Relaxed structures: TaW3GeSi7

The amount of Nb in TaW3GeSi7 was varied, by putting it in place of one W atom (next to 10 Si) in cells of 48 and 24 atoms. In each cell the atoms and the lattice relaxed.

TaW3GeSi7 (P4mm), relaxed in PBEsol:
{"group": "P4mm", "cell": {"a": 4.564, "c": 7.942}, "sites": [["Ge", "1a", 0, 0, 0.3338], ["Si", "1a", 0, 0, 0.6674], ["Si", "1b", 0.5, 0.5, 0.3371], ["Si", "1b", 0.5, 0.5, 0.6653], ["Si", "2c", 0, 0.5, 0.1645], ["Si", "2c", 0, 0.5, 0.8318], ["Ta", "1a", 0, 0, 0.9978], ["W", "1b", 0.5, 0.5, 0.0005], ["W", "2c", 0, 0.5, 0.5027]]}

TaW3GeSi7 (P4mm), relaxed in HSE06:
{"group": "P4mm", "cell": {"a": 4.571, "c": 7.932}, "sites": [["Ge", "1a", 0, 0, 0.3344], ["Si", "1a", 0, 0, 0.6666], ["Si", "1b", 0.5, 0.5, 0.3377], ["Si", "1b", 0.5, 0.5, 0.6647], ["Si", "2c", 0, 0.5, 0.1645], ["Si", "2c", 0, 0.5, 0.8319], ["Ta", "1a", 0, 0, 0.9978], ["W", "1b", 0.5, 0.5, 0.0005], ["W", "2c", 0, 0.5, 0.5028]]}

Nb substituting for W (next to 10 Si) in TaW3GeSi7 (P4mm), 8.33% Nb, relaxed in r2SCAN:
{"group": "I4mm", "cell": {"a": 9.172, "c": 15.914}, "sites": [["Ge", "8c", 0.2499, 0.2499, 0.4171], ["Nb", "2a", 0, 0, 0.2503], ["Si", "2a", 0, 0, 0.082], ["Si", "2a", 0, 0, 0.4192], ["Si", "2a", 0, 0, 0.5823], ["Si", "2a", 0, 0, 0.919], ["Si", "4b", 0, 0.5, 0.0826], ["Si", "4b", 0, 0.5, 0.4186], ["Si", "8c", 0.2499, 0.2499, 0.0835], ["Si", "8d", 0, 0.2503, 0.8319], ["Si", "8d", 0, 0.2503, 0.6662], ["Si", "8d", 0, 0.2515, 0.166], ["Si", "8d", 0, 0.2518, 0.3321], ["Ta", "8c", 0.2496, 0.2496, 0.7489], ["W", "2a", 0, 0, 0.7503], ["W", "4b", 0, 0.5, 0.2503], ["W", "8d", 0, 0.2505, 0.5018], ["W", "8d", 0, 0.2505, 0.0011]]}

Nb substituting for W (next to 10 Si) in TaW3GeSi7 (P4mm), 8.33% Nb, relaxed in PBEsol:
{"group": "I4mm", "cell": {"a": 9.14, "c": 15.927}, "sites": [["Ge", "8c", 0.2499, 0.2499, 0.417], ["Nb", "2a", 0, 0, 0.2503], ["Si", "2a", 0, 0, 0.0823], ["Si", "2a", 0, 0, 0.4188], ["Si", "2a", 0, 0, 0.5825], ["Si", "2a", 0, 0, 0.9187], ["Si", "4b", 0, 0.5, 0.0828], ["Si", "4b", 0, 0.5, 0.4184], ["Si", "8c", 0.2499, 0.2499, 0.0836], ["Si", "8d", 0, 0.2503, 0.832], ["Si", "8d", 0, 0.2503, 0.6661], ["Si", "8d", 0, 0.2512, 0.166], ["Si", "8d", 0, 0.2515, 0.3321], ["Ta", "8c", 0.2496, 0.2496, 0.7489], ["W", "2a", 0, 0, 0.7503], ["W", "4b", 0, 0.5, 0.2503], ["W", "8d", 0, 0.2504, 0.5018], ["W", "8d", 0, 0.2505, 0.0011]]}

Nb substituting for W (next to 10 Si) in TaW3GeSi7 (P4mm), 8.33% Nb, relaxed in HSE06:
{"group": "I4mm", "cell": {"a": 9.153, "c": 15.914}, "sites": [["Ge", "8c", 0.2499, 0.2499, 0.4173], ["Nb", "2a", 0, 0, 0.2503], ["Si", "2a", 0, 0, 0.0819], ["Si", "2a", 0, 0, 0.4193], ["Si", "2a", 0, 0, 0.5821], ["Si", "2a", 0, 0, 0.9191], ["Si", "4b", 0, 0.5, 0.0825], ["Si", "4b", 0, 0.5, 0.4187], ["Si", "8c", 0.2499, 0.2499, 0.0832], ["Si", "8d", 0, 0.2503, 0.8319], ["Si", "8d", 0, 0.2504, 0.6662], ["Si", "8d", 0, 0.2515, 0.166], ["Si", "8d", 0, 0.2518, 0.332], ["Ta", "8c", 0.2497, 0.2497, 0.7489], ["W", "2a", 0, 0, 0.7503], ["W", "4b", 0, 0.5, 0.2503], ["W", "8d", 0, 0.2505, 0.5018], ["W", "8d", 0, 0.2505, 0.0011]]}

Nb substituting for W (next to 10 Si) in TaW3GeSi7 (P4mm), 16.7% Nb, relaxed in r2SCAN:
{"group": "I4mm", "cell": {"a": 6.496, "c": 15.949}, "sites": [["Ge", "4b", 0, 0.5, 0.1674], ["Nb", "2a", 0, 0, 0.0003], ["Si", "2a", 0, 0, 0.1692], ["Si", "2a", 0, 0, 0.3321], ["Si", "2a", 0, 0, 0.6692], ["Si", "2a", 0, 0, 0.832], ["Si", "4b", 0, 0.5, 0.3332], ["Si", "8c", 0.2476, 0.2476, 0.5825], ["Si", "8c", 0.2479, 0.2479, 0.4156], ["Ta", "4b", 0, 0.5, 0.4989], ["W", "2a", 0, 0, 0.5003], ["W", "8c", 0.25, 0.25, 0.2514]]}

Nb substituting for W (next to 10 Si) in TaW3GeSi7 (P4mm), 16.7% Nb, relaxed in PBEsol:
{"group": "I4mm", "cell": {"a": 6.472, "c": 15.961}, "sites": [["Ge", "4b", 0, 0.5, 0.1673], ["Nb", "2a", 0, 0, 0.0003], ["Si", "2a", 0, 0, 0.1688], ["Si", "2a", 0, 0, 0.3322], ["Si", "2a", 0, 0, 0.6689], ["Si", "2a", 0, 0, 0.8323], ["Si", "4b", 0, 0.5, 0.3333], ["Si", "8c", 0.248, 0.248, 0.5826], ["Si", "8c", 0.2482, 0.2482, 0.4156], ["Ta", "4b", 0, 0.5, 0.4989], ["W", "2a", 0, 0, 0.5003], ["W", "8c", 0.25, 0.25, 0.2514]]}

Nb substituting for W (next to 10 Si) in TaW3GeSi7 (P4mm), 16.7% Nb, relaxed in HSE06:
{"group": "I4mm", "cell": {"a": 6.483, "c": 15.944}, "sites": [["Ge", "4b", 0, 0.5, 0.1675], ["Nb", "2a", 0, 0, 0.0003], ["Si", "2a", 0, 0, 0.1692], ["Si", "2a", 0, 0, 0.3319], ["Si", "2a", 0, 0, 0.6693], ["Si", "2a", 0, 0, 0.832], ["Si", "4b", 0, 0.5, 0.3329], ["Si", "8c", 0.2476, 0.2476, 0.5825], ["Si", "8c", 0.2479, 0.2479, 0.4156], ["Ta", "4b", 0, 0.5, 0.4989], ["W", "2a", 0, 0, 0.5003], ["W", "8c", 0.25, 0.25, 0.2514]]}
